Relaxed structures: CsGaBiH

In CsGaBiH, a fraction x of the Ga atoms was replaced by Al. Every composition used one cell of 12 atoms with 3 of these sites, and the atoms and the lattice relaxed.

CsGaBiH (P3m1), relaxed in HSE06 (our DFT code):
{"group": "P3m1", "cell": {"a": 4.555, "c": 6.731}, "sites": [["Bi", "1c", "2/3", "1/3", 0.4569], ["Cs", "1a", 0, 0, 0.0027], ["Ga", "1b", "1/3", "2/3", 0.5967], ["H", "1b", "1/3", "2/3", 0.8403]]}

CsGaBiH (P3m1), relaxed in HISS+SOC (our DFT code) (doubtful: the k-mesh, or the interpolation on it, may be too coarse):
{"group": "P3m1", "cell": {"a": 4.568, "c": 6.667}, "sites": [["Bi", "1c", "2/3", "1/3", 0.542], ["Cs", "1a", 0, 0, 0.9937], ["Ga", "1b", "1/3", "2/3", 0.4059], ["H", "1b", "1/3", "2/3", 0.1619]]}

CsGaBiH (P3m1), relaxed in LDA (CP2K):
{"group": "P3m1", "cell": {"a": 4.492, "c": 6.358}, "sites": [["Bi", "1c", "2/3", "1/3", 0.5498], ["Cs", "1a", 0, 0, 0.9984], ["Ga", "1b", "1/3", "2/3", 0.4042], ["H", "1b", "1/3", "2/3", 0.151]]}

Cs3AlGa2Bi3H3 (R3), relaxed in PBEsol (our DFT code) (doubtful: two programs disagree under PBEsol):
{"group": "R3", "cell": {"a": 7.854, "c": 19.613}, "sites": [["Al", "3a", 0, 0, 0.8654], ["Bi", "9b", 0.0001, 0.3348, 0.8173], ["Cs", "9b", 0.0001, 0.6654, 0.0003], ["Ga", "3a", 0, 0, 0.1986], ["Ga", "3a", 0, 0, 0.5319], ["H", "3a", 0, 0, 0.2823], ["H", "3a", 0, 0, 0.6156], ["H", "3a", 0, 0, 0.9501]]}

Cs3AlGa2Bi3H3 (R3), relaxed in HSE06 (our DFT code):
{"group": "R3", "cell": {"a": 7.897, "c": 20.205}, "sites": [["Al", "3a", 0, 0, 0.8653], ["Bi", "9b", 0, 0.3338, 0.8189], ["Cs", "9b", 0.0003, 0.666, 0.0017], ["Ga", "3a", 0, 0, 0.1984], ["Ga", "3a", 0, 0, 0.5318], ["H", "3a", 0, 0, 0.2795], ["H", "3a", 0, 0, 0.6129], ["H", "3a", 0, 0, 0.9469]]}

Cs3AlGa2Bi3H3 (R3), relaxed in HISS+SOC (our DFT code):
{"group": "R3", "cell": {"a": 7.873, "c": 20.036}, "sites": [["Al", "3a", 0, 0, 0.4687], ["Bi", "9b", 0.0006, 0.3333, 0.8478], ["Cs", "9b", 0.0011, 0.6674, 0.6638], ["Ga", "3a", 0, 0, 0.1355], ["Ga", "3a", 0, 0, 0.8021], ["H", "3a", 0, 0, 0.0543], ["H", "3a", 0, 0, 0.3869], ["H", "3a", 0, 0, 0.7209]]}

Cs3AlGa2Bi3H3 (R3), relaxed in LDA (CP2K):
{"group": "R3", "cell": {"a": 7.783, "c": 19.111}, "sites": [["Al", "3a", 0, 0, 0.865], ["Bi", "9b", 0.0001, 0.3342, 0.8167], ["Cs", "9b", 0.0005, 0.6656, 0.0013], ["Ga", "3a", 0, 0, 0.1981], ["Ga", "3a", 0, 0, 0.5315], ["H", "3a", 0, 0, 0.2823], ["H", "3a", 0, 0, 0.6157], ["H", "3a", 0, 0, 0.95]]}

Cs3Al2GaBi3H3 (R3), relaxed in PBEsol (our DFT code):
{"group": "R3", "cell": {"a": 7.864, "c": 19.648}, "sites": [["Al", "3a", 0, 0, 0.5315], ["Al", "3a", 0, 0, 0.8649], ["Bi", "9b", 0.0013, 0.3345, 0.8173], ["Cs", "9b", 0.0013, 0.6667, 0.001], ["Ga", "3a", 0, 0, 0.1981], ["H", "3a", 0, 0, 0.2816], ["H", "3a", 0, 0, 0.6161], ["H", "3a", 0, 0, 0.9494]]}

Cs3Al2GaBi3H3 (R3), relaxed in HSE06 (our DFT code):
{"group": "R3", "cell": {"a": 7.901, "c": 20.221}, "sites": [["Al", "3a", 0, 0, 0.4686], ["Al", "3a", 0, 0, 0.8018], ["Bi", "9b", 0, 0.333, 0.1811], ["Cs", "9b", 0.0003, 0.6675, 0.9976], ["Ga", "3a", 0, 0, 0.1354], ["H", "3a", 0, 0, 0.0543], ["H", "3a", 0, 0, 0.387], ["H", "3a", 0, 0, 0.7203]]}

Cs3Al2GaBi3H3 (R3), relaxed in HISS+SOC (our DFT code):
{"group": "R3", "cell": {"a": 7.873, "c": 20.077}, "sites": [["Al", "3a", 0, 0, 0.5309], ["Al", "3a", 0, 0, 0.8642], ["Bi", "9b", 0.0005, 0.3338, 0.8189], ["Cs", "9b", 0.0011, 0.6671, 0.0035], ["Ga", "3a", 0, 0, 0.1974], ["H", "3a", 0, 0, 0.2784], ["H", "3a", 0, 0, 0.6126], ["H", "3a", 0, 0, 0.9458]]}

CsAlBiH (P3m1), relaxed in r2SCAN (our DFT code):
{"group": "P3m1", "cell": {"a": 4.575, "c": 6.718}, "sites": [["Al", "1b", "1/3", "2/3", 0.5926], ["Bi", "1c", "2/3", "1/3", 0.4564], ["Cs", "1a", 0, 0, 0.0101], ["H", "1b", "1/3", "2/3", 0.8375]]}

CsAlBiH (P3m1), relaxed in PBEsol (our DFT code):
{"group": "P3m1", "cell": {"a": 4.546, "c": 6.559}, "sites": [["Al", "1b", "1/3", "2/3", 0.593], ["Bi", "1c", "2/3", "1/3", 0.4521], ["Cs", "1a", 0, 0, 0.0054], ["H", "1b", "1/3", "2/3", 0.8461]]}

CsAlBiH (P3m1), relaxed in HISS+SOC (our DFT code):
{"group": "P3m1", "cell": {"a": 4.547, "c": 6.702}, "sites": [["Al", "1b", "1/3", "2/3", 0.4089], ["Bi", "1c", "2/3", "1/3", 0.5428], ["Cs", "1a", 0, 0, 0.9874], ["H", "1b", "1/3", "2/3", 0.1643]]}
